Relaxed structures: BaCdO2

Films of BaCdO2 with (001) faces were cut to different thicknesses. Each has the bulk's composition, and bare surfaces. The in-plane lattice was held at the bulk's, and all atoms relaxed.

BaCdO2 (Pnma), relaxed in HSE06 (VASP):
{"group": "Pnma", "cell": {"a": 6.175, "b": 3.658, "c": 12.008}, "sites": [["Ba", "4c", 0.1029, 0.25, 0.8568], ["Cd", "4c", 0.0951, 0.75, 0.6066], ["O", "4c", 0.1411, 0.25, 0.2522], ["O", "4c", 0.2224, 0.25, 0.5187]]}

BaCdO2 (Pnma), relaxed in PBEsol (VASP):
{"group": "Pnma", "cell": {"a": 6.116, "b": 3.634, "c": 11.94}, "sites": [["Ba", "4c", 0.1028, 0.25, 0.8571], ["Cd", "4c", 0.0944, 0.75, 0.6064], ["O", "4c", 0.1447, 0.25, 0.2514], ["O", "4c", 0.2243, 0.25, 0.5163]]}

BaCdO2 (Pnma), relaxed in r2SCAN (VASP):
{"group": "Pnma", "cell": {"a": 6.172, "b": 3.671, "c": 12.004}, "sites": [["Ba", "4c", 0.1018, 0.25, 0.8574], ["Cd", "4c", 0.0927, 0.75, 0.6068], ["O", "4c", 0.1457, 0.25, 0.2509], ["O", "4c", 0.2209, 0.25, 0.5172]]}

The (001) surface of BaCdO2 (Pnma), 6.0 Å film, relaxed in HSE06 (VASP):
8
Lattice="6.175 0 0 0 3.658 0 0 0 18.5799" pbc="T T F"
O 1.52 2.743 6.813
Cd 2.492 0.914 7.044
Ba 5.755 2.743 8.368
O 3.96 0.914 8.624
O 0.872 0.914 9.956
Ba 2.668 2.743 10.212
Cd 5.58 0.914 11.536
O 4.607 2.743 11.767

The (001) surface of BaCdO2 (Pnma), 6.0 Å film, relaxed in PBEsol (VASP):
8
Lattice="6.116 0 0 0 3.6345 0 0 0 18.5799" pbc="T T F"
O 1.542 2.726 6.8
Cd 2.46 0.909 7.217
Ba 5.671 2.726 8.282
O 3.923 0.909 8.803
O 0.865 0.909 9.776
Ba 2.613 2.726 10.298
Cd 5.518 0.909 11.363
O 4.6 2.726 11.779

The (001) surface of BaCdO2 (Pnma), 6.0 Å film, relaxed in r2SCAN (VASP):
8
Lattice="6.1719 0 0 0 3.671 0 0 0 18.5799" pbc="T T F"
O 1.574 2.753 6.814
Cd 2.48 0.918 7.205
Ba 5.713 2.753 8.272
O 3.954 0.918 8.797
O 0.868 0.918 9.783
Ba 2.627 2.753 10.307
Cd 5.566 0.918 11.375
O 4.66 2.753 11.766

The (001) surface of BaCdO2 (Pnma), 11.9 Å film, relaxed in HSE06 (VASP):
16
Lattice="6.175 0 0 0 3.658 0 0 0 24.5502" pbc="T T F"
O 1.713 2.743 6.849
Cd 2.439 0.914 7.528
Ba 5.652 2.743 8
O 4.024 0.914 9.089
O 0.823 0.914 9.394
Ba 2.482 2.743 10.483
Cd 5.566 0.914 11.035
O 4.748 2.743 12.035
O 1.427 0.914 12.515
Cd 0.609 2.743 13.515
Ba 3.693 0.914 14.067
O 5.352 2.743 15.156
O 2.151 2.743 15.462
Ba 0.523 0.914 16.55
Cd 3.736 2.743 17.022
O 4.462 0.914 17.701

The (001) surface of BaCdO2 (Pnma), 11.9 Å film, relaxed in PBEsol (VASP):
16
Lattice="6.116 0 0 0 3.6345 0 0 0 24.5502" pbc="T T F"
O 1.714 2.726 6.858
Cd 2.432 0.909 7.574
Ba 5.588 2.726 8.011
O 4.004 0.909 9.141
O 0.817 0.909 9.389
Ba 2.449 2.726 10.508
Cd 5.508 0.909 11.045
O 4.687 2.726 12.078
O 1.429 0.909 12.472
Cd 0.608 2.726 13.506
Ba 3.667 0.909 14.043
O 5.299 2.726 15.161
O 2.112 2.726 15.409
Ba 0.528 0.909 16.539
Cd 3.684 2.726 16.976
O 4.402 0.909 17.692

The (001) surface of BaCdO2 (Pnma), 11.9 Å film, relaxed in r2SCAN (VASP):
16
Lattice="6.1719 0 0 0 3.671 0 0 0 24.5502" pbc="T T F"
O 1.762 2.753 6.859
Cd 2.465 0.918 7.565
Ba 5.652 2.753 7.979
O 4.052 0.918 9.133
O 0.836 0.918 9.37
Ba 2.478 2.753 10.504
Cd 5.569 0.918 11.03
O 4.755 2.753 12.064
O 1.417 0.918 12.486
Cd 0.603 2.753 13.52
Ba 3.694 0.918 14.046
O 5.336 2.753 15.18
O 2.12 2.753 15.417
Ba 0.52 0.918 16.572
Cd 3.707 2.753 16.985
O 4.41 0.918 17.691

The (001) surface of BaCdO2 (Pnma), 17.9 Å film, relaxed in HSE06 (VASP):
24
Lattice="6.175 0 0 0 3.658 0 0 0 30.5206" pbc="T T F"
O 1.71 2.743 6.824
Cd 2.436 0.914 7.502
Ba 5.646 2.743 7.976
O 4.019 0.914 9.068
O 0.822 0.914 9.364
Ba 2.474 2.743 10.455
Cd 5.578 0.914 11.018
O 4.744 2.743 12.015
O 1.374 0.914 12.492
Cd 0.603 2.743 13.542
Ba 3.712 0.914 13.974
O 5.309 2.743 15.215
O 2.221 2.743 15.306
Ba 0.625 0.914 16.547
Cd 3.69 2.743 16.979
O 4.461 0.914 18.029
O 1.657 2.743 18.505
Cd 2.491 0.914 19.503
Ba 5.562 2.743 20.066
O 3.91 0.914 21.156
O 0.931 0.914 21.452
Ba 2.558 2.743 22.545
Cd 5.523 0.914 23.018
O 4.797 2.743 23.697

The (001) surface of BaCdO2 (Pnma), 17.9 Å film, relaxed in PBEsol (VASP):
24
Lattice="6.116 0 0 0 3.6345 0 0 0 30.5206" pbc="T T F"
O 1.713 2.726 6.853
Cd 2.432 0.909 7.568
Ba 5.586 2.726 8.005
O 4.001 0.909 9.141
O 0.82 0.909 9.378
Ba 2.439 2.726 10.504
Cd 5.514 0.909 11.038
O 4.689 2.726 12.069
O 1.375 0.909 12.472
Cd 0.584 2.726 13.543
Ba 3.674 0.909 13.982
O 5.233 2.726 15.227
O 2.175 2.726 15.294
Ba 0.616 0.909 16.538
Cd 3.642 2.726 16.977
O 4.433 0.909 18.049
O 1.631 2.726 18.451
Cd 2.456 0.909 19.483
Ba 5.497 2.726 20.016
O 3.878 0.909 21.143
O 0.943 0.909 21.38
Ba 2.528 2.726 22.515
Cd 5.49 0.909 22.952
O 4.771 2.726 23.668

The (001) surface of BaCdO2 (Pnma), 17.9 Å film, relaxed in r2SCAN (VASP):
24
Lattice="6.1719 0 0 0 3.671 0 0 0 30.5206" pbc="T T F"
O 1.753 2.753 6.833
Cd 2.457 0.918 7.538
Ba 5.643 2.753 7.957
O 4.041 0.918 9.113
O 0.832 0.918 9.344
Ba 2.464 2.753 10.483
Cd 5.572 0.918 11.01
O 4.751 2.753 12.042
O 1.359 0.918 12.47
Cd 0.573 2.753 13.54
Ba 3.695 0.918 13.972
O 5.267 2.753 15.235
O 2.181 2.753 15.286
Ba 0.609 0.918 16.548
Cd 3.659 2.753 16.981
O 4.445 0.918 18.05
O 1.665 2.753 18.479
Cd 2.486 0.918 19.511
Ba 5.55 2.753 20.038
O 3.918 0.918 21.177
O 0.955 0.918 21.408
Ba 2.557 2.753 22.564
Cd 5.543 0.918 22.983
O 4.839 2.753 23.687
